Relaxed structures: ScNbSe2Te2

The amount of Sn in a sheet of ScNbSe2Te2 was varied, by putting it in place of one Sc atom in cells of 36 and 24 atoms. In each cell the atoms and the in-plane lattice relaxed.

A sheet of ScNbSe2Te2, relaxed in PBE (GPAW):
6
Lattice="3.6701 0 0 0 6.5921 0 0 0 16.7617" pbc="T T F"
Te 1.835 1.971 6.503
Se 0 5.152 6.867
Sc 0 0.773 8.386
Nb 1.835 4.069 8.386
Se 0 2.985 9.906
Te 1.835 6.167 10.27

Sn substituting for Sc in a sheet of ScNbSe2Te2, 16.7% Sn, relaxed in PBE (GPAW):
36
Lattice="10.9624 6.7036 0 -10.9624 6.7036 0 0 0 16.7617" pbc="T T F"
Te -1.905 2.119 6.472
Te 1.905 2.119 6.472
Te -5.513 8.733 6.498
Te -1.855 8.69 6.514
Te 1.855 8.69 6.514
Te 5.513 8.733 6.498
Se -3.713 5.284 6.848
Se 0 5.302 6.826
Se 3.713 5.284 6.848
Se -7.343 5.227 6.911
Se 7.343 5.227 6.911
Se 0 11.831 6.929
Nb -1.841 4.229 8.341
Nb 1.841 4.229 8.341
Sn 0 0.786 8.386
Nb -5.481 4.138 8.386
Nb 5.481 4.138 8.386
Sc -7.352 7.49 8.386
Sc -3.702 7.49 8.386
Sc 0 7.49 8.386
Sc 3.702 7.49 8.386
Sc 7.352 7.49 8.386
Nb -1.841 10.75 8.432
Nb 1.841 10.75 8.432
Se 0 3.148 9.844
Se -3.619 3.048 9.862
Se 3.619 3.048 9.862
Se -3.713 9.695 9.925
Se 0 9.677 9.947
Se 3.713 9.695 9.925
Te -9.057 6.156 10.301
Te -5.513 6.246 10.275
Te 5.513 6.246 10.275
Te 9.057 6.156 10.301
Te -1.855 6.289 10.259
Te 1.855 6.289 10.259

Sn substituting for Sc in a sheet of ScNbSe2Te2, 25% Sn, relaxed in PBE (GPAW):
24
Lattice="7.2717 6.7845 0 -7.2717 6.7845 0 0 0 16.7617" pbc="T T F"
Te -1.916 2.165 6.446
Te 1.916 2.165 6.446
Te -1.814 8.82 6.524
Te 1.814 8.82 6.524
Se 0 5.363 6.84
Se -3.723 5.341 6.892
Se 3.723 5.341 6.892
Se 0 11.975 6.913
Nb -1.821 4.207 8.32
Nb 1.821 4.207 8.32
Sn 0 0.795 8.386
Sc -3.66 7.58 8.386
Sc 0 7.58 8.386
Sc 3.66 7.58 8.386
Nb -1.821 10.953 8.452
Nb 1.821 10.953 8.452
Se 0 3.185 9.86
Se -3.723 9.819 9.88
Se 0 9.796 9.933
Se 3.723 9.819 9.88
Te -1.814 6.339 10.249
Te 1.814 6.339 10.249
Te -5.356 6.21 10.326
Te 5.356 6.21 10.326
